Relaxed structures: ZrCo6Si6

Films of ZrCo6Si6 with (10-11) faces were cut to different thicknesses. Each has the bulk's composition, and bare surfaces. Indices refer to the conventional cell of the ordered crystal (P6/mmm). The in-plane lattice was held at the bulk's, and all atoms relaxed.

ZrCo6Si6 (P6/mmm), relaxed in PBEsol:
{"group": "P6/mmm", "cell": {"a": 4.849, "c": 7.473}, "sites": [["Co", "6i", 0, 0.5, 0.2509], ["Si", "2c", "1/3", "2/3", 0], ["Si", "2d", "1/3", "2/3", 0.5], ["Si", "2e", 0, 0, 0.3438], ["Zr", "1a", 0, 0, 0]]}

The (10-11) surface of ZrCo6Si6 (P6/mmm), 3.7 Å film, relaxed in PBEsol:
13
Lattice="4.8492 0 0 -2.4246 8.5726 0 0 0 15.5172" pbc="T T F"
Si 2.425 4.336 6.416
Si 0 1.27 6.641
Co 0 3.527 6.625
Si 0 6.059 7.18
Co -1.154 8.049 7.163
Co 1.154 8.049 7.163
Zr 2.425 2.057 7.759
Si 2.425 6.628 8.337
Co -1.271 4.639 8.354
Co 1.271 4.639 8.354
Co 0 0.588 8.893
Si 0 2.845 8.877
Si 0 8.351 9.101

The (10-11) surface of ZrCo6Si6 (P6/mmm), 7.3 Å film, relaxed in PBEsol:
26
Lattice="4.8492 0 0 -2.4246 8.5726 0 0 0 19.1784" pbc="T T F"
Si 0 1.264 6.531
Si 2.425 4.476 6.688
Co 0 3.565 6.85
Si 0 5.933 7.032
Co -1.133 8.007 7
Co 1.133 8.007 7
Zr 2.425 2.026 7.638
Si 2.425 6.624 8.214
Co -1.192 4.688 8.718
Co 1.192 4.688 8.718
Co 0 0.349 8.772
Si 0 2.72 8.954
Si 0 8.403 9.054
Si 0 6.342 10.124
Si 2.425 3.452 10.224
Co 2.425 5.823 10.406
Co 1.233 1.484 10.46
Co 3.616 1.484 10.46
Si 2.425 8.121 10.965
Zr 0 4.146 11.541
Si 2.425 0.239 12.146
Co -1.133 6.737 12.178
Co 1.133 6.737 12.178
Co 2.425 2.607 12.329
Si 0 1.696 12.491
Si 2.425 4.908 12.647

The (10-11) surface of ZrCo6Si6 (P6/mmm), 11.0 Å film, relaxed in PBEsol:
39
Lattice="4.8492 0 0 -2.4246 8.5726 0 0 0 22.8396" pbc="T T F"
Si 0 1.259 6.496
Si 2.425 4.491 6.686
Co 0 3.566 6.849
Co -1.13 8.006 7.014
Co 1.13 8.006 7.014
Si 0 5.935 7.055
Zr 2.425 2.034 7.628
Si 2.425 6.635 8.256
Co 0 0.406 8.727
Co -1.196 4.69 8.716
Co 1.196 4.69 8.716
Si 0 2.717 8.946
Si 0 8.428 9.064
Si 2.425 3.42 10.211
Si 0 6.371 10.177
Co 1.214 1.464 10.496
Co 3.635 1.464 10.496
Co 2.425 5.788 10.468
Si 2.425 8.065 10.835
Zr 0 4.115 11.42
Si 2.425 0.165 12.005
Co -1.214 6.765 12.344
Co 1.214 6.765 12.344
Co 2.425 2.441 12.371
Si 2.425 4.809 12.629
Si 0 1.858 12.663
Si 2.425 8.373 13.776
Si 0 5.512 13.893
Co 1.196 3.539 14.124
Co 3.653 3.539 14.124
Co 0 7.823 14.112
Si 2.425 1.594 14.583
Zr 2.425 6.196 15.211
Co 1.13 0.223 15.825
Co 3.719 0.223 15.825
Si 0 2.294 15.785
Co 0 4.663 15.991
Si 2.425 3.739 16.154
Si 0 6.97 16.343
